SrMgAg2Ga2 (P-3m1)

This crystal was derived from SrMgAu2Ga2 (P-3m1) by replacing Au by Ag.

How was it computed?
r2SCAN: meta-GGA DFT (our DFT code), gave the structure
HSE06: hybrid DFT (our DFT code), relaxed for itself

Computing times, on virtual CPUs of a shared AMD EPYC server
Method | k-points | One run
r2SCAN (our DFT code) | 9×9×5 | 35 s on 1 CPU
r2SCAN+SOC (our DFT code) | 9×9×5 | 91 s on 1 CPU
MS0 (VASP) | 9×9×5 | not given
HSE06 (our DFT code) | 7×7×4 | 40 s on 4 CPUs
One run is the wall time to compute the 6-atom cell from scratch, at fixed geometry with those k-points, plus any analysis of its bands, orbitals and charges, which differs between methods.

The plasma energy is the unscreened one, from the bands' slopes on the Fermi surface, which was sampled on a fine grid of its own, and not on the k-mesh. It is not the plasmon's energy, which is shifted by transitions between bands. Among metals that have been measured, Drude fits to optical data mostly come within 10% of such values for simple and noble metals. They are up to about 40% lower for transition metals and their compounds, and lower still for strongly correlated ones. The mean over directions is a root mean square, and can be far from the value in any one direction: here the values in the basal plane and along c differ by a factor of up to 2.5. The resistivity is only the part that phonons cause in a perfect, ordered crystal, by the Boltzmann equation with harmonic phonons and no thermal expansion. In tests, half of 74 compounds measured 1.1 to 2 times r2SCAN's value, or 1.2 to 2.1 times PBEsol's, in part from their defects. A quarter measured more, carbides often several times as much, and a few about a third less than was computed. The mean over directions is the inverse of the mean conductivity, and is near a polycrystal's value. HSE06 tends to make a metal's bands too wide and its moments too large, so a GGA is often nearer to measurement.

Where are the atoms?
data_SrMgAg2Ga2
_symmetry_space_group_name_H-M 'P-3m1'
_symmetry_Int_Tables_number 164
_cell_length_a 4.527
_cell_length_b 4.527
_cell_length_c 7.416
_cell_angle_alpha 90
_cell_angle_beta 90
_cell_angle_gamma 120
loop_
_atom_site_label
_atom_site_fract_x
_atom_site_fract_y
_atom_site_fract_z
Mg1 0 0 0.5
Ga1 0.6667 0.3333 0.2945
Sr1 0 0 0
Ag1 0.3333 0.6667 0.3273

What does the calculation predict?
Property | r2SCAN | HSE06
Formation energy (eV/atom) | −0.325 | −0.307
Volume per atom (Å³) | 21.94 | 22.39
Resistivity from phonons at 300 K (mean over directions), in μΩ cm | 15.6 | n/a
Drude plasma energy (mean over directions), in eV | 5.35 | n/a

It has no band gap in r2SCAN. It has none in HSE06 either.

What is known of its stability?
At 0 K, r2SCAN finds no imaginary vibration in a supercell of 192 atoms.